Relaxed structures: Mn3FeAl4

Biaxial strain was applied to Mn3FeAl4 in the (110) plane. Positive strain is tensile. The atoms and the rest of the lattice relaxed, so that the only stress is the imposed one.

Mn3FeAl4 (P4/mmm), spin-polarized, relaxed in r2SCAN (doubtful):
{"group": "P4/mmm", "cell": {"a": 2.729, "c": 14.018}, "sites": [["Al", "2h", 0.5, 0.5, 0.1284], ["Al", "2h", 0.5, 0.5, 0.383], ["Fe", "1b", 0, 0, 0.5], ["Mn", "1a", 0, 0, 0], ["Mn", "2g", 0, 0, 0.2563]]}

Mn3FeAl4 (P4/mmm), spin-polarized, relaxed in HSE03 (doubtful):
{"group": "P4/mmm", "cell": {"a": 2.836, "c": 14.788}, "sites": [["Al", "2h", 0.5, 0.5, 0.1272], ["Al", "2h", 0.5, 0.5, 0.3919], ["Fe", "1b", 0, 0, 0.5], ["Mn", "1a", 0, 0, 0], ["Mn", "2g", 0, 0, 0.259]]}

Mn3FeAl4 (P4/mmm), -1.5% biaxial strain in the (110) plane, spin-polarized, relaxed in PBEsol:
{"group": "Cmmm", "cell": {"a": 3.942, "b": 4.047, "c": 12.014}, "sites": [["Al", "4l", 0, 0.5, 0.1277], ["Al", "4l", 0, 0.5, 0.3865], ["Fe", "2d", 0, 0, 0.5], ["Mn", "2a", 0, 0, 0], ["Mn", "4k", 0, 0, 0.2557]]}

Mn3FeAl4 (P4/mmm), -1.5% biaxial strain in the (110) plane, spin-polarized, relaxed in HSE03 (doubtful):
{"group": "Cmmm", "cell": {"a": 4.007, "b": 4.103, "c": 13.861}, "sites": [["Al", "4l", 0, 0.5, 0.1288], ["Al", "4l", 0, 0.5, 0.3884], ["Fe", "2d", 0, 0, 0.5], ["Mn", "2a", 0, 0, 0], ["Mn", "4k", 0, 0, 0.2564]]}

Mn3FeAl4 (P4/mmm), +1.5% biaxial strain in the (110) plane, spin-polarized, relaxed in PBEsol (doubtful):
{"group": "Cmmm", "cell": {"a": 3.961, "b": 4.062, "c": 12.38}, "sites": [["Al", "4l", 0, 0.5, 0.1284], ["Al", "4l", 0, 0.5, 0.388], ["Fe", "2d", 0, 0, 0.5], ["Mn", "2a", 0, 0, 0], ["Mn", "4k", 0, 0, 0.2567]]}

Mn3FeAl4 (P4/mmm), +1.5% biaxial strain in the (110) plane, spin-polarized, relaxed in HSE03 (doubtful):
{"group": "Cmmm", "cell": {"a": 4.052, "b": 4.129, "c": 14.284}, "sites": [["Al", "4l", 0, 0.5, 0.1274], ["Al", "4l", 0, 0.5, 0.3918], ["Fe", "2d", 0, 0, 0.5], ["Mn", "2a", 0, 0, 0], ["Mn", "4k", 0, 0, 0.2579]]}

Mn3FeAl4 (P4/mmm), +3% biaxial strain in the (110) plane, spin-polarized, relaxed in PBEsol:
{"group": "Cmmm", "cell": {"a": 3.924, "b": 4.123, "c": 12.563}, "sites": [["Al", "4l", 0, 0.5, 0.1295], ["Al", "4l", 0, 0.5, 0.3891], ["Fe", "2d", 0, 0, 0.5], ["Mn", "2a", 0, 0, 0], ["Mn", "4k", 0, 0, 0.2583]]}

Mn3FeAl4 (P4/mmm), +3% biaxial strain in the (110) plane, spin-polarized, relaxed in HSE03 (doubtful):
{"group": "Cmmm", "cell": {"a": 4.015, "b": 4.19, "c": 14.495}, "sites": [["Al", "4l", 0, 0.5, 0.1274], ["Al", "4l", 0, 0.5, 0.3923], ["Fe", "2d", 0, 0, 0.5], ["Mn", "2a", 0, 0, 0], ["Mn", "4k", 0, 0, 0.2584]]}

Mn3FeAl4 (P4/mmm), +3% biaxial strain in the (110) plane, other dimensions held, spin-polarized, relaxed in PBEsol (doubtful):
{"group": "Cmmm", "cell": {"a": 4.002, "b": 4.123, "c": 12.563}, "sites": [["Al", "4l", 0, 0.5, 0.1299], ["Al", "4l", 0, 0.5, 0.3898], ["Fe", "2d", 0, 0, 0.5], ["Mn", "2a", 0, 0, 0], ["Mn", "4k", 0, 0, 0.2589]]}

Mn3FeAl4 (P4/mmm), +3% biaxial strain in the (110) plane, other dimensions held, spin-polarized, relaxed in HSE03 (doubtful):
{"group": "Cmmm", "cell": {"a": 4.068, "b": 4.19, "c": 14.495}, "sites": [["Al", "4l", 0, 0.5, 0.1276], ["Al", "4l", 0, 0.5, 0.3926], ["Fe", "2d", 0, 0, 0.5], ["Mn", "2a", 0, 0, 0], ["Mn", "4k", 0, 0, 0.2584]]}
